Crystal record: NbW3 (Fm-3m)

This crystal was derived from Nb (Im-3m) by replacing 75% of the Nb by W in an ordered pattern.

How was it computed?
We optimised the atoms and lattice with plane-wave PBEsol in Quantum ESPRESSO, keeping the symmetry. For comparison we relaxed it with the machine-learned potential PET-OMAD-S.

Computing times, on virtual CPUs of a shared server
Method | k-points | One run
PBEsol (Quantum ESPRESSO) | 10×10×10 | 90 s on 1 CPU
PET-OMAD-S | n/a | under 1 s on 1 CPU
One run is the wall time to compute the 4-atom cell from scratch, at fixed geometry with those k-points, plus any analysis of its bands, orbitals and charges, which differs between methods.

The thermal expansion is from quasi-harmonic theory to first order, for the perfect crystal. Against 85 measured crystals, PBEsol's mean coefficient was typically 8% off in insulators and 12% in metals, mostly too low, and one time in ten a quarter off or more. The phonons were computed in supercells, with k-meshes of their own and a smearing of 0.3 eV. The learned potential's expansion is only a rough guide: typically 10% off PBEsol's, and at times a third or more. A metal's electrons add a small part, which the learned potential leaves out. The heat capacity is that of harmonic phonons and any free electrons at the static lattice, with the work of expansion. Against 97 measured crystals, PBEsol's heat capacity was typically 1.5% off, and one time in ten 5% or more.

Where are the atoms?
Cubic, Fm-3m (No. 225), with a = 6.352 Å
W 8c (1/4, 1/4, 1/4), 4a (0, 0, 0)
Nb 4b (0, 0, 1/2)

What does the calculation predict?
Property | Method and value
Formation energy (eV/atom) | PBEsol gives −0.071, PET-OMAD-S gives −0.041
Volume per atom (Å³) | PBEsol gives 16.02, PET-OMAD-S gives 16.10
Mean linear thermal expansion coefficient at 300 K (10⁻⁶/K) | PBEsol gives 4.47, PET-OMAD-S gives 5.06
Heat capacity at constant pressure at 300 K (J/(K·mol of atoms)) | PBEsol gives 23.9, PET-OMAD-S gives 23.8

It has no band gap in PBEsol.

What is known of its stability?
At 0 K, PBEsol finds no imaginary vibration at the zone centre. Its PBEsol energy of mixing from Nb and W in the Im-3m structure is −68 meV/atom.